Relaxed structures: YScPt2

In YScPt2, one Pt atom in 16 (10-fold site) was replaced by Co, Pd or Ag. All runs used one cell of 32 atoms, in which the atoms and the lattice relaxed.

YScPt2 (P21/m), relaxed in r2SCAN:
{"group": "P2_1/m", "cell": {"a": 5.736, "b": 4.524, "c": 6.572, "beta": 111.53}, "sites": [["Pt", "2e", 0.1158, 0.75, 0.8918], ["Pt", "2e", 0.3641, 0.25, 0.7039], ["Sc", "2e", 0.3672, 0.25, 0.1068], ["Y", "2e", 0.1728, 0.75, 0.3909]]}

YScPt2 (P21/m), relaxed in PBEsol:
{"group": "P2_1/m", "cell": {"a": 5.694, "b": 4.511, "c": 6.431, "beta": 111.08}, "sites": [["Pt", "2e", 0.1187, 0.75, 0.8918], ["Pt", "2e", 0.3634, 0.25, 0.7018], ["Sc", "2e", 0.368, 0.25, 0.1112], ["Y", "2e", 0.1704, 0.75, 0.3906]]}

YScPt2 (P21/m), relaxed in r2SCAN+rVV10:
{"group": "P2_1/m", "cell": {"a": 5.717, "b": 4.518, "c": 6.501, "beta": 111.35}, "sites": [["Pt", "2e", 0.117, 0.75, 0.8911], ["Pt", "2e", 0.3642, 0.25, 0.7028], ["Sc", "2e", 0.3673, 0.25, 0.1091], ["Y", "2e", 0.1717, 0.75, 0.391]]}

YScPt2 (P21/m), relaxed in HSE06:
{"group": "P2_1/m", "cell": {"a": 5.749, "b": 4.529, "c": 6.555, "beta": 111.58}, "sites": [["Pt", "2e", 0.116, 0.75, 0.8947], ["Pt", "2e", 0.3614, 0.25, 0.7035], ["Sc", "2e", 0.369, 0.25, 0.1081], ["Y", "2e", 0.1723, 0.75, 0.3895]]}

Co substituting for Pt (10-fold site) in YScPt2 (P21/m), 1 in 16, relaxed in r2SCAN:
32
Lattice="-3.3398 -4.5305 -6.0626 3.3398 -4.5305 6.0626 -8.0893 0 6.0654" pbc="T T T"
Y -3.294 -5.663 -3.704
Pt -2.921 -3.394 -1.806
Pt -4.797 -5.663 -0.667
Sc -1.815 -5.663 -0.69
Sc -7.561 -5.663 -0.65
Sc -1.854 -1.133 -0.629
Pt -0.931 -7.926 0.656
Pt -6.668 -3.387 0.7
Sc -3.875 -3.404 0.66
Pt -0.931 -3.4 0.656
Pt -8.505 -5.663 1.824
Pt -2.758 -5.663 1.774
Pt -2.808 -1.133 1.836
Y 0.128 -5.663 2.342
Y -5.653 -5.663 2.387
Y -5.713 -1.133 2.356
Y -2.427 -7.89 3.704
Y -2.427 -3.437 3.704
Y -8.144 -3.342 3.664
Pt -5.295 -7.94 4.251
Pt -5.295 -3.387 4.251
Pt 0.419 -3.402 4.256
Pt -7.14 -5.663 5.402
Pt -1.446 -5.663 5.433
Pt -7.163 -1.133 5.403
Sc -4.26 -5.663 5.489
Sc -6.227 -7.894 6.735
Sc -6.227 -3.432 6.735
Sc -0.535 -3.392 6.723
Pt -3.328 -3.409 6.762
Co -5.174 -5.663 7.761
Y -4.804 -3.454 9.726

Co substituting for Pt (10-fold site) in YScPt2 (P21/m), 1 in 16, relaxed in PBEsol:
32
Lattice="-3.3567 -4.5186 -5.972 3.3567 -4.5186 5.972 -7.9889 0 5.8969" pbc="T T T"
Y -3.313 -5.648 -3.656
Pt -2.908 -3.382 -1.804
Sc -7.503 -5.648 -0.721
Pt -4.744 -5.648 -0.696
Sc -1.798 -5.648 -0.721
Sc -1.841 -1.13 -0.64
Pt -0.933 -7.902 0.642
Pt -6.626 -3.384 0.636
Pt -0.933 -3.394 0.642
Sc -3.849 -3.395 0.651
Pt -8.433 -5.648 1.749
Pt -2.725 -5.648 1.727
Pt -2.786 -1.13 1.812
Y -5.61 -5.648 2.304
Y 0.129 -5.648 2.301
Y -5.681 -1.13 2.266
Y -8.047 -3.324 3.542
Y -2.367 -7.861 3.621
Y -2.367 -3.435 3.621
Pt -5.226 -7.921 4.119
Pt -5.226 -3.376 4.119
Pt 0.449 -3.396 4.168
Pt -7.041 -5.648 5.236
Sc -4.188 -5.648 5.338
Pt -1.38 -5.648 5.321
Pt -7.056 -1.13 5.264
Sc -6.14 -7.873 6.589
Sc -6.14 -3.424 6.589
Pt -3.269 -3.393 6.608
Sc -0.492 -3.383 6.623
Co -5.086 -5.648 7.587
Y -4.69 -3.454 9.514

Co substituting for Pt (10-fold site) in YScPt2 (P21/m), 1 in 16, relaxed in r2SCAN+rVV10:
32
Lattice="-3.351 -4.5282 -6.0113 3.351 -4.5282 6.0113 -8.0451 0 5.9748" pbc="T T T"
Y -3.307 -5.66 -3.676
Pt -2.914 -3.391 -1.804
Sc -7.536 -5.66 -0.686
Pt -4.775 -5.66 -0.684
Sc -1.806 -5.66 -0.705
Sc -1.847 -1.132 -0.638
Pt -0.934 -7.921 0.652
Pt -6.653 -3.386 0.669
Sc -3.867 -3.402 0.656
Pt -0.934 -3.399 0.652
Pt -2.747 -5.66 1.75
Pt -8.479 -5.66 1.785
Pt -2.801 -1.132 1.822
Y -5.638 -5.66 2.342
Y 0.128 -5.66 2.32
Y -5.7 -1.132 2.311
Y -8.1 -3.338 3.598
Y -2.397 -7.883 3.658
Y -2.397 -3.438 3.658
Pt -5.26 -7.935 4.18
Pt -5.26 -3.385 4.18
Pt 0.437 -3.401 4.207
Pt -7.093 -5.66 5.312
Pt -7.115 -1.132 5.321
Sc -4.225 -5.66 5.406
Pt -1.414 -5.66 5.367
Sc -6.191 -7.891 6.657
Sc -6.191 -3.43 6.657
Pt -3.302 -3.406 6.68
Sc -0.515 -3.391 6.667
Co -5.136 -5.66 7.674
Y -4.749 -3.454 9.609

Co substituting for Pt (10-fold site) in YScPt2 (P21/m), 1 in 16, relaxed in HSE06:
32
Lattice="-3.3406 -4.5327 -6.0503 3.3406 -4.5327 6.0503 -8.1107 0 6.0639" pbc="T T T"
Y -3.288 -5.666 -3.698
Pt -2.939 -3.393 -1.787
Sc -7.585 -5.666 -0.662
Sc -1.824 -5.666 -0.687
Pt -4.813 -5.666 -0.641
Sc -1.867 -1.133 -0.612
Pt -0.92 -7.929 0.645
Pt -0.92 -3.403 0.645
Pt -6.671 -3.391 0.672
Sc -3.872 -3.406 0.68
Pt -8.508 -5.666 1.819
Pt -2.741 -5.666 1.778
Pt -2.806 -1.133 1.857
Y 0.149 -5.666 2.334
Y -5.74 -1.133 2.342
Y -5.669 -5.666 2.374
Y -2.431 -7.887 3.714
Y -2.431 -3.445 3.714
Y -8.177 -3.34 3.667
Pt -5.325 -7.942 4.235
Pt -5.325 -3.39 4.235
Pt 0.401 -3.406 4.263
Pt -7.165 -5.666 5.406
Pt -7.191 -1.133 5.413
Sc -4.285 -5.666 5.473
Pt -1.468 -5.666 5.46
Sc -6.235 -7.899 6.725
Sc -6.235 -3.433 6.725
Pt -3.331 -3.408 6.722
Sc -0.532 -3.393 6.731
Co -5.191 -5.666 7.762
Y -4.836 -3.459 9.717

Pd substituting for Pt (10-fold site) in YScPt2 (P21/m), 1 in 16, relaxed in r2SCAN:
32
Lattice="-3.3515 -4.5343 -6.0876 3.3515 -4.5343 6.0876 -8.1299 0 6.0974" pbc="T T T"
Y -3.312 -5.668 -3.719
Pt -2.934 -3.399 -1.835
Pt -4.813 -5.668 -0.67
Sc -1.866 -5.668 -0.663
Sc -1.842 -1.134 -0.69
Sc -7.581 -5.668 -0.633
Pt -0.931 -7.939 0.644
Sc -3.895 -3.394 0.632
Pt -0.931 -3.397 0.644
Pt -6.681 -3.389 0.697
Pt -8.541 -5.668 1.819
Pt -2.816 -5.668 1.792
Pt -2.8 -1.134 1.779
Y -5.67 -5.668 2.385
Y 0.01 -5.668 2.371
Y -5.663 -1.134 2.4
Y -2.456 -7.939 3.702
Y -8.16 -3.441 3.74
Y -2.456 -3.397 3.702
Pt -5.321 -7.93 4.309
Pt -5.321 -3.405 4.309
Pt 0.417 -3.402 4.252
Pt -1.464 -5.668 5.407
Pt -7.196 -1.134 5.403
Pt -7.198 -5.668 5.513
Sc -4.24 -5.668 5.464
Sc -0.543 -3.408 6.72
Sc -6.283 -7.954 6.765
Sc -6.283 -3.382 6.765
Pt -3.329 -3.412 6.785
Pd -5.176 -5.668 7.94
Y -4.808 -3.361 9.828

Pd substituting for Pt (10-fold site) in YScPt2 (P21/m), 1 in 16, relaxed in PBEsol:
32
Lattice="-3.3709 -4.5239 -5.9945 3.3709 -4.5239 5.9945 -8.0265 0 5.9212" pbc="T T T"
Y -3.331 -5.655 -3.674
Pt -2.922 -3.391 -1.837
Sc -7.526 -5.655 -0.701
Pt -4.764 -5.655 -0.693
Sc -1.847 -5.655 -0.694
Sc -1.83 -1.131 -0.715
Pt -0.936 -7.92 0.627
Pt -6.642 -3.383 0.633
Sc -3.866 -3.388 0.619
Pt -0.936 -3.39 0.627
Pt -8.469 -5.655 1.739
Pt -2.784 -5.655 1.749
Pt -2.772 -1.131 1.739
Y -5.628 -5.655 2.298
Y 0.014 -5.655 2.323
Y -5.622 -1.131 2.309
Y -2.396 -7.92 3.616
Y -8.057 -3.425 3.609
Y -2.396 -3.39 3.616
Pt -5.248 -7.913 4.176
Pt -5.248 -3.397 4.176
Pt 0.449 -3.395 4.158
Pt -7.087 -5.655 5.34
Sc -4.164 -5.655 5.303
Pt -1.397 -5.655 5.296
Pt -7.09 -1.131 5.257
Sc -6.195 -7.932 6.619
Sc -6.195 -3.378 6.619
Pt -3.272 -3.403 6.627
Sc -0.496 -3.398 6.613
Pd -5.086 -5.655 7.763
Y -4.686 -3.361 9.604

Pd substituting for Pt (10-fold site) in YScPt2 (P21/m), 1 in 16, relaxed in r2SCAN+rVV10:
32
Lattice="-3.3621 -4.5308 -6.0368 3.3621 -4.5308 6.0368 -8.0838 0 6.0069" pbc="T T T"
Y -3.324 -5.663 -3.694
Pt -2.927 -3.396 -1.837
Sc -7.556 -5.663 -0.666
Pt -4.791 -5.663 -0.685
Sc -1.856 -5.663 -0.68
Sc -1.835 -1.133 -0.705
Pt -0.935 -7.932 0.638
Sc -3.884 -3.392 0.625
Pt -0.935 -3.394 0.638
Pt -6.666 -3.387 0.671
Pt -8.513 -5.663 1.78
Pt -2.804 -5.663 1.769
Pt -2.79 -1.133 1.758
Y -5.652 -5.663 2.343
Y 0.01 -5.663 2.346
Y -5.646 -1.133 2.356
Y -2.428 -7.932 3.655
Y -8.112 -3.435 3.673
Y -2.428 -3.395 3.655
Pt -5.286 -7.924 4.242
Pt -5.286 -3.403 4.242
Pt 0.435 -3.4 4.199
Pt -1.432 -5.663 5.343
Pt -7.147 -1.133 5.324
Pt -7.147 -5.663 5.422
Sc -4.204 -5.663 5.382
Sc -6.245 -7.945 6.692
Sc -6.245 -3.381 6.692
Pt -3.304 -3.409 6.707
Sc -0.522 -3.404 6.662
Pd -5.137 -5.663 7.852
Y -4.75 -3.361 9.71

Pd substituting for Pt (10-fold site) in YScPt2 (P21/m), 1 in 16, relaxed in HSE06:
32
Lattice="-3.3645 -4.54 -6.0711 3.3645 -4.54 6.0711 -8.1485 0 6.0736" pbc="T T T"
Y -3.322 -5.675 -3.717
Pt -2.957 -3.402 -1.833
Pt -4.828 -5.675 -0.655
Sc -1.878 -5.675 -0.667
Sc -1.854 -1.135 -0.695
Sc -7.61 -5.675 -0.649
Pt -0.927 -7.949 0.629
Sc -3.896 -3.398 0.637
Pt -0.927 -3.401 0.629
Pt -6.688 -3.397 0.664
Pt -8.549 -5.675 1.805
Pt -2.811 -5.675 1.789
Pt -2.792 -1.135 1.776
Y -5.686 -5.675 2.364
Y 0.007 -5.675 2.358
Y -5.677 -1.135 2.378
Y -2.46 -7.948 3.699
Y -8.18 -3.448 3.733
Y -2.46 -3.402 3.699
Pt 0.407 -3.408 4.238
Pt -5.348 -7.94 4.288
Pt -5.348 -3.41 4.288
Sc -4.258 -5.675 5.438
Pt -1.474 -5.675 5.412
Pt -7.219 -1.135 5.401
Pt -7.221 -5.675 5.501
Sc -6.29 -7.964 6.746
Sc -6.29 -3.386 6.746
Pt -3.324 -3.413 6.735
Sc -0.532 -3.412 6.709
Pd -5.172 -5.675 7.926
Y -4.815 -3.362 9.804

Ag substituting for Pt (10-fold site) in YScPt2 (P21/m), 1 in 16, relaxed in r2SCAN:
32
Lattice="-3.376 -4.5469 -6.0872 3.376 -4.5469 6.0872 -8.1446 0 6.0724" pbc="T T T"
Y -3.342 -5.684 -3.726
Pt -2.939 -3.415 -1.874
Sc -1.823 -1.137 -0.759
Pt -4.83 -5.684 -0.674
Sc -1.902 -5.684 -0.656
Sc -7.592 -5.684 -0.636
Pt -0.946 -7.971 0.629
Sc -3.912 -3.388 0.593
Pt -0.946 -3.397 0.629
Sc -9.687 -3.47 0.66
Pt -6.71 -3.378 0.698
Pt -2.789 -1.137 1.722
Pt -8.562 -5.684 1.792
Pt -2.862 -5.684 1.784
Y -5.672 -5.684 2.356
Y -0.079 -5.684 2.374
Y -5.62 -1.137 2.406
Y -2.465 -7.987 3.677
Y -2.465 -3.381 3.677
Y -8.144 -7.825 3.76
Y -8.144 -3.543 3.76
Pt 0.437 -3.405 4.213
Pt -5.313 -7.947 4.31
Pt -5.313 -3.42 4.31
Pt -7.198 -1.137 5.317
Sc -4.23 -5.684 5.435
Pt -1.456 -5.684 5.352
Pt -7.204 -5.684 5.595
Sc -0.536 -3.432 6.68
Sc -6.311 -3.35 6.747
Pt -3.334 -3.442 6.786
Ag -5.177 -5.684 8.047

Ag substituting for Pt (10-fold site) in YScPt2 (P21/m), 1 in 16, relaxed in PBEsol:
32
Lattice="-3.3964 -4.535 -5.9922 3.3964 -4.535 5.9922 -8.0455 0 5.8954" pbc="T T T"
Y -3.363 -5.669 -3.683
Pt -2.928 -3.404 -1.879
Sc -1.816 -1.134 -0.782
Sc -7.544 -5.669 -0.704
Pt -4.783 -5.669 -0.7
Sc -1.882 -5.669 -0.692
Pt -0.951 -7.948 0.611
Sc -9.622 -3.453 0.614
Pt -6.673 -3.373 0.632
Sc -3.884 -3.385 0.579
Pt -0.951 -3.39 0.611
Pt -8.495 -5.669 1.713
Pt -2.831 -5.669 1.739
Pt -2.762 -1.134 1.682
Y -5.634 -5.669 2.271
Y -0.073 -5.669 2.322
Y -5.58 -1.134 2.313
Y -2.408 -7.964 3.592
Y -8.044 -7.818 3.628
Y -8.044 -3.52 3.628
Y -2.408 -3.374 3.592
Pt 0.468 -3.399 4.113
Pt -5.246 -7.926 4.18
Pt -5.246 -3.412 4.18
Pt -1.393 -5.669 5.25
Pt -7.101 -1.134 5.185
Sc -4.156 -5.669 5.275
Pt -7.095 -5.669 5.411
Pt -3.276 -3.43 6.624
Sc -0.487 -3.418 6.571
Sc -6.225 -3.35 6.606
Ag -5.091 -5.669 7.864

Ag substituting for Pt (10-fold site) in YScPt2 (P21/m), 1 in 16, relaxed in r2SCAN+rVV10:
32
Lattice="-3.3892 -4.5449 -6.0337 3.3892 -4.5449 6.0337 -8.0983 0 5.9757" pbc="T T T"
Y -3.357 -5.681 -3.702
Pt -2.931 -3.412 -1.88
Sc -1.819 -1.136 -0.772
Sc -7.571 -5.681 -0.672
Pt -4.808 -5.681 -0.693
Sc -1.891 -5.681 -0.677
Pt -0.951 -7.966 0.623
Sc -9.661 -3.464 0.638
Sc -3.901 -3.39 0.585
Pt -0.951 -3.396 0.623
Pt -6.696 -3.378 0.669
Pt -8.537 -5.681 1.75
Pt -2.78 -1.136 1.7
Pt -2.85 -5.681 1.759
Y -5.657 -5.681 2.312
Y -0.076 -5.681 2.345
Y -5.604 -1.136 2.357
Y -2.436 -7.981 3.629
Y -2.436 -3.381 3.629
Y -8.095 -7.829 3.687
Y -8.095 -3.533 3.687
Pt -5.278 -7.943 4.239
Pt -5.278 -3.42 4.239
Pt 0.458 -3.405 4.154
Pt -7.153 -1.136 5.242
Sc -4.192 -5.681 5.35
Pt -1.423 -5.681 5.291
Pt -7.149 -5.681 5.49
Sc -0.512 -3.427 6.619
Sc -6.272 -3.354 6.671
Pt -3.307 -3.439 6.703
Ag -5.138 -5.681 7.95

Ag substituting for Pt (10-fold site) in YScPt2 (P21/m), 1 in 16, relaxed in HSE06:
32
Lattice="-3.3925 -4.5537 -6.0709 3.3925 -4.5537 6.0709 -8.1635 0 6.0446" pbc="T T T"
Y -3.358 -5.692 -3.726
Pt -2.964 -3.419 -1.878
Sc -1.833 -1.138 -0.771
Sc -7.624 -5.692 -0.656
Pt -4.844 -5.692 -0.665
Sc -1.918 -5.692 -0.66
Pt -0.942 -7.982 0.612
Sc -3.913 -3.393 0.594
Pt -0.942 -3.402 0.612
Sc -9.711 -3.476 0.656
Pt -6.715 -3.39 0.657
Pt -2.779 -1.138 1.712
Pt -8.573 -5.692 1.771
Pt -2.863 -5.692 1.783
Y -5.689 -5.692 2.331
Y -0.09 -5.692 2.361
Y -5.631 -1.138 2.381
Y -2.469 -7.999 3.672
Y -2.469 -3.385 3.672
Y -8.16 -7.824 3.753
Y -8.16 -3.561 3.753
Pt 0.429 -3.412 4.193
Pt -5.34 -7.959 4.288
Pt -5.34 -3.426 4.288
Pt -7.222 -1.138 5.309
Sc -4.25 -5.692 5.412
Pt -1.467 -5.692 5.356
Pt -7.225 -5.692 5.586
Sc -6.318 -3.354 6.727
Pt -3.322 -3.441 6.728
Sc -0.52 -3.438 6.665
Ag -5.179 -5.692 8.053
